Computed properties of Cd2Mg5Te7 (R3m)

Cd2Mg5Te7 was modelled from Cd2Zn5Te7 (R3m; itself made from ZnTe by substitution) by replacing Zn by Mg.

r2SCAN: meta-GGA DFT, gave the structure
HSE06: hybrid DFT, at the r2SCAN geometry
PBEsol: plane-wave DFT, relaxed for itself
MACE-MPA-0: machine-learned potential, relaxed for itself

Computing times, on virtual CPUs of a shared Intel Xeon server
Method | k-points | One run
r2SCAN | 8×8×8 | 6 min on 4 CPUs
PBEsol | 8×8×8 | 5.7 min on 2 CPUs
HSE06 | 5×5×5 | 2.7 min on 16 CPUs
MACE-MPA-0 | n/a | under 1 s on 1 CPU
One run is the wall time to compute the 14-atom cell from scratch, at fixed geometry with those k-points, plus any analysis of its bands, orbitals and charges, which differs between methods.

Spin-orbit coupling is left out of the properties listed below, though the crystal holds Te.

Property | r2SCAN | HSE06 | PBEsol | MACE-MPA-0
Band gap (eV) | 2.13 | 2.44 | 1.55 | n/a
Formation energy (eV/atom) | −0.918 | n/a | −0.698 | −0.781
Volume per atom (Å³) | 34.20 | n/a | 33.60 | 35.06
Bulk modulus (GPa) | n/a | n/a | n/a | 34
Harmonic-mean electron mass (m_e) | 0.169 | n/a | 0.133 | n/a
Harmonic-mean hole mass (m_e) | 0.46 | n/a | 0.40 | n/a

In r2SCAN the gap is direct; the valence edge is mainly Te p; the conduction edge is mainly Cd s, Te s and Mg s.

At 0 K, MACE-MPA-0 finds no imaginary vibration in a supercell of 56 atoms.

The crystal is trigonal, R3m (No. 160, hexagonal axes), with a = 4.593 Å, c = 78.624 Å. Its sites are Mg 3a (0, 0, 0.3576), 3a (0, 0, 0.0715), 3a (0, 0, 0.7855), 3a (0, 0, 0.2146), 3a (0, 0, 0.9285); Cd 3a (0, 0, 0.4997), 3a (0, 0, 0.6427); Te 3a (0, 0, 0.0359), 3a (0, 0, 0.7499), 3a (0, 0, 0.4636), 3a (0, 0, 0.1790), 3a (0, 0, 0.8929), 3a (0, 0, 0.6066), 3a (0, 0, 0.3220). Mg has 4 Te at 2.80 to 2.81 Å; Cd has 4 Te at 2.83 to 2.84 Å.